Relaxed structures: MoC

In MoC, one Mo atom in 18 was replaced by Mn, Nb or W. All runs used one cell of 36 atoms, in which the atoms and the lattice relaxed.

Mn substituting for Mo in MoC (P-6m2), 1 in 18, relaxed in PBEsol (VASP):
{"group": "R3m", "cell": {"a": 8.647, "c": 16.766}, "sites": [["C", "9b", 0.218, 0.109, 0.9188], ["C", "9b", 0.2182, 0.1091, 0.0812], ["C", "9b", 0.2214, 0.1107, 0.2497], ["C", "9b", 0.2218, 0.4436, 0.2502], ["C", "9b", 0.2221, 0.111, 0.7502], ["C", "9b", 0.2221, 0.4443, 0.0833], ["Mn", "3a", 0, 0, 0.0001], ["Mo", "3a", 0, 0, 0.1651], ["Mo", "3a", 0, 0, 0.3331], ["Mo", "3a", 0, 0, 0.5002], ["Mo", "3a", 0, 0, 0.6669], ["Mo", "3a", 0, 0, 0.8348], ["Mo", "18c", 0.0008, 0.3337, 0.8333], ["Mo", "18c", 0.0019, 0.335, 0.6666]]}

Nb substituting for Mo in MoC (P-6m2), 1 in 18, relaxed in PBEsol (VASP):
{"group": "R3m", "cell": {"a": 8.694, "c": 16.879}, "sites": [["C", "9b", 0.2208, 0.4415, 0.7515], ["C", "9b", 0.2209, 0.4417, 0.5818], ["C", "9b", 0.2217, 0.1109, 0.5834], ["C", "9b", 0.2219, 0.111, 0.4166], ["C", "9b", 0.222, 0.4441, 0.9168], ["C", "9b", 0.2222, 0.4444, 0.4166], ["Mo", "3a", 0, 0, 0.1669], ["Mo", "3a", 0, 0, 0.3334], ["Mo", "3a", 0, 0, 0.5], ["Mo", "3a", 0, 0, 0.6666], ["Mo", "3a", 0, 0, 0.8331], ["Mo", "18c", 0, 0.3344, 0], ["Mo", "18c", 0.0002, 0.3339, 0.1667], ["Nb", "3a", 0, 0, 0.0001]]}

W substituting for Mo in MoC (P-6m2), 1 in 18, relaxed in PBEsol (VASP):
{"group": "R3m", "cell": {"a": 8.679, "c": 16.85}, "sites": [["C", "9b", 0.2219, 0.111, 0.0834], ["C", "9b", 0.2219, 0.111, 0.9166], ["C", "9b", 0.2221, 0.1111, 0.5833], ["C", "9b", 0.2222, 0.4444, 0.9167], ["C", "9b", 0.2222, 0.1111, 0.4167], ["C", "9b", 0.2222, 0.1111, 0.75], ["Mo", "3a", 0, 0, 0.1669], ["Mo", "3a", 0, 0, 0.3334], ["Mo", "3a", 0, 0, 0.5], ["Mo", "3a", 0, 0, 0.6666], ["Mo", "3a", 0, 0, 0.8331], ["Mo", "18c", 0, 0.3333, 0.5], ["Mo", "18c", 0.0002, 0.3331, 0.3333], ["W", "3a", 0, 0, 0]]}
